Relaxed structures: BiSb3S2Te4

Films of BiSb3S2Te4 with (010) faces were cut to different thicknesses. Each has the bulk's composition, and bare surfaces. Indices refer to the conventional cell of the ordered crystal (Cm). The in-plane lattice was held at the bulk's, and all atoms relaxed.

BiSb3S2Te4 (Cm), relaxed in LDA (VASP):
{"group": "Cm", "cell": {"a": 19.515, "b": 4.148, "c": 7.163, "beta": 98.25}, "sites": [["Bi", "2a", 0.4157, 0.5, 0.3211], ["S", "2a", 0.0089, 0.5, 0.496], ["S", "2a", 0.1704, 0, 0.3989], ["Sb", "2a", 0.0973, 0.5, 0.2211], ["Sb", "2a", 0.0992, 0, 0.679], ["Sb", "2a", 0.3952, 0, 0.7904], ["Te", "2a", 0.0036, 0, 0.9946], ["Te", "2a", 0.1841, 0.5, 0.8963], ["Te", "2a", 0.3054, 0.5, 0.5917], ["Te", "2a", 0.32, 0, 0.1109]]}

The (010) surface of BiSb3S2Te4 (Cm), 4.2 Å film, relaxed in LDA (VASP):
20
Lattice="7.1634 0.0028 0 -2.8077 19.3124 0 0 0 15.0849" pbc="T T F"
Bi 2.85 11.077 5.522
Te 0.702 13.159 5.6
Te -1.266 9.654 5.793
Sb 1.598 7.734 6.01
S 3.7 6.402 6.34
Te 4.008 13.108 7.101
Te -1.286 15.851 7.274
Sb 3.538 17.533 7.306
S 2.212 9.581 7.499
Sb -0.667 11.788 7.531
Sb 0.736 2.131 7.554
S 0.808 19.237 7.586
Te 0.118 6.195 7.811
Sb 4.942 7.877 7.778
Te 5.412 3.452 7.984
S 2.296 16.058 8.745
Sb 0.195 17.39 9.075
Te 0.138 -0.002 9.292
Te 2.106 3.502 9.485
Bi 4.254 1.421 9.563

The (010) surface of BiSb3S2Te4 (Cm), 6.3 Å film, relaxed in LDA (VASP) (doubtful: the cells may differ in a second way, such as a distortion that only some of them made, so their differences needn't come from the stated change):
30
Lattice="7.1634 0.0028 0 -2.8077 19.3124 0 0 0 17.1698" pbc="T T F"
Te 0.357 15.79 5.889
Te 0.586 13.057 6.019
Te 5.689 3.188 6.275
Sb 1 2.015 6.464
Te 5.551 9.864 6.49
Sb 2.788 17.68 6.499
S 3.186 6.407 6.73
Sb 1.065 7.535 6.731
S 0.672 18.893 6.734
Bi 3.302 11.907 7.036
Bi 4.551 1.741 8.585
Te 2.122 3.542 8.585
Te -0.477 5.869 8.585
Sb 4.358 7.824 8.585
S 1.729 9.129 8.585
Sb -0.341 11.411 8.585
Te 4.983 13.738 8.585
S 2.306 16.339 8.585
Sb -0.154 17.179 8.585
Te -2.761 19.257 8.585
Bi 3.302 11.907 10.134
S 3.186 6.407 10.44
Sb 1.065 7.535 10.439
S 0.672 18.893 10.435
Sb 1 2.015 10.706
Te 5.551 9.864 10.679
Sb 2.788 17.68 10.671
Te 5.689 3.188 10.895
Te 0.586 13.057 11.151
Te 0.357 15.79 11.281

The (010) surface of BiSb3S2Te4 (Cm), 8.3 Å film, relaxed in LDA (VASP):
40
Lattice="7.1634 0.0028 0 -2.8077 19.3124 0 0 0 19.2547" pbc="T T F"
Te 6.117 1.099 3.982
Sb -1.434 19.079 4.503
Te 2.56 2.125 5.36
S 1.338 17.555 5.954
Sb 3.855 15.96 6.312
Bi 4.855 0.747 6.538
Te -0.893 14.517 7.025
Te -2.086 18.355 7.146
Te 5.289 3.901 7.368
S 2.926 8.26 7.619
Sb 0.918 9.716 7.946
Sb 0.596 2.516 8.079
Sb 0.413 16.746 8.146
Te 1.873 4.972 8.364
Te 5.283 11.545 8.497
S 2.797 15.657 8.503
Te -0.653 7.488 8.593
S 2.99 0.865 9.053
Bi 2.53 13.025 9.429
Sb 4.283 9.025 9.496
Bi 3.934 3.368 9.826
Sb 2.879 18.681 9.758
S 1.586 10.522 10.201
Te -2.057 17.144 10.661
Te 6.686 1.889 10.757
S 4.201 6.001 10.752
Te 0.469 14.628 10.891
Sb 1.817 7.09 11.109
Sb -0.808 12.172 11.176
Sb 2.322 0.06 11.309
S 1.522 17.916 11.635
Te 3.885 13.558 11.887
Te -0.682 8.699 12.108
Te 0.511 4.861 12.23
Bi 3.451 10.403 12.717
Sb 5.259 6.304 12.943
S 2.742 7.899 13.301
Te 1.156 11.781 13.895
Sb -0.03 9.423 14.752
Te 4.713 10.755 15.273
